Relaxed structures: Mo3Co3Cu

Hydrostatic pressure was applied to Mo3Co3Cu. The atoms and the lattice relaxed at each pressure.

Mo3Co3Cu (R3m), spin-polarized, unstable to distortion according to a learned potential, relaxed in r2SCAN (doubtful):
{"group": "R3m", "cell": {"a": 2.661, "c": 45.614}, "sites": [["Co", "3a", 0, 0, 0.0028], ["Co", "3a", 0, 0, 0.4242], ["Co", "3a", 0, 0, 0.574], ["Cu", "3a", 0, 0, 0.7135], ["Mo", "3a", 0, 0, 0.1376], ["Mo", "3a", 0, 0, 0.2889], ["Mo", "3a", 0, 0, 0.859]]}

Mo3Co3Cu (R3m), at 4 GPa, spin-polarized, relaxed in PBEsol:
{"group": "R3m", "cell": {"a": 2.624, "c": 44.277}, "sites": [["Co", "3a", 0, 0, 0.426], ["Co", "3a", 0, 0, 0.5753], ["Co", "3a", 0, 0, 0.9981], ["Cu", "3a", 0, 0, 0.2868], ["Mo", "3a", 0, 0, 0.1399], ["Mo", "3a", 0, 0, 0.711], ["Mo", "3a", 0, 0, 0.8629]]}

Mo3Co3Cu (R3m), at 4 GPa, spin-polarized, relaxed in r2SCAN (doubtful):
{"group": "R3m", "cell": {"a": 2.645, "c": 45.293}, "sites": [["Co", "3a", 0, 0, 0.0029], ["Co", "3a", 0, 0, 0.4241], ["Co", "3a", 0, 0, 0.574], ["Cu", "3a", 0, 0, 0.7135], ["Mo", "3a", 0, 0, 0.1375], ["Mo", "3a", 0, 0, 0.289], ["Mo", "3a", 0, 0, 0.859]]}

Mo3Co3Cu (R3m), at 8 GPa, spin-polarized, relaxed in PBEsol:
{"group": "R3m", "cell": {"a": 2.611, "c": 44.03}, "sites": [["Co", "3a", 0, 0, 0.002], ["Co", "3a", 0, 0, 0.4246], ["Co", "3a", 0, 0, 0.574], ["Cu", "3a", 0, 0, 0.7132], ["Mo", "3a", 0, 0, 0.137], ["Mo", "3a", 0, 0, 0.2891], ["Mo", "3a", 0, 0, 0.8601]]}

Mo3Co3Cu (R3m), at 8 GPa, spin-polarized, relaxed in r2SCAN (doubtful):
{"group": "R3m", "cell": {"a": 2.63, "c": 45.002}, "sites": [["Co", "3a", 0, 0, 0.003], ["Co", "3a", 0, 0, 0.424], ["Co", "3a", 0, 0, 0.574], ["Cu", "3a", 0, 0, 0.7135], ["Mo", "3a", 0, 0, 0.1374], ["Mo", "3a", 0, 0, 0.289], ["Mo", "3a", 0, 0, 0.8591]]}

Mo3Co3Cu (R3m), at 12 GPa, spin-polarized, relaxed in PBEsol:
{"group": "R3m", "cell": {"a": 2.598, "c": 43.804}, "sites": [["Co", "3a", 0, 0, 0.4259], ["Co", "3a", 0, 0, 0.5755], ["Co", "3a", 0, 0, 0.9979], ["Cu", "3a", 0, 0, 0.2868], ["Mo", "3a", 0, 0, 0.14], ["Mo", "3a", 0, 0, 0.7109], ["Mo", "3a", 0, 0, 0.863]]}

Mo3Co3Cu (R3m), at 12 GPa, spin-polarized, relaxed in r2SCAN (doubtful):
{"group": "R3m", "cell": {"a": 2.616, "c": 44.733}, "sites": [["Co", "3a", 0, 0, 0.4259], ["Co", "3a", 0, 0, 0.5761], ["Co", "3a", 0, 0, 0.9969], ["Cu", "3a", 0, 0, 0.2865], ["Mo", "3a", 0, 0, 0.1408], ["Mo", "3a", 0, 0, 0.711], ["Mo", "3a", 0, 0, 0.8627]]}

Mo3Co3Cu (R3m), at 16 GPa, spin-polarized, relaxed in PBEsol:
{"group": "R3m", "cell": {"a": 2.587, "c": 43.596}, "sites": [["Co", "3a", 0, 0, 0.0022], ["Co", "3a", 0, 0, 0.4244], ["Co", "3a", 0, 0, 0.5741], ["Cu", "3a", 0, 0, 0.7132], ["Mo", "3a", 0, 0, 0.1369], ["Mo", "3a", 0, 0, 0.2892], ["Mo", "3a", 0, 0, 0.86]]}

Mo3Co3Cu (R3m), at 16 GPa, spin-polarized, relaxed in r2SCAN (doubtful):
{"group": "R3m", "cell": {"a": 2.603, "c": 44.484}, "sites": [["Co", "3a", 0, 0, 0.0031], ["Co", "3a", 0, 0, 0.4238], ["Co", "3a", 0, 0, 0.5741], ["Cu", "3a", 0, 0, 0.7134], ["Mo", "3a", 0, 0, 0.1373], ["Mo", "3a", 0, 0, 0.289], ["Mo", "3a", 0, 0, 0.8592]]}
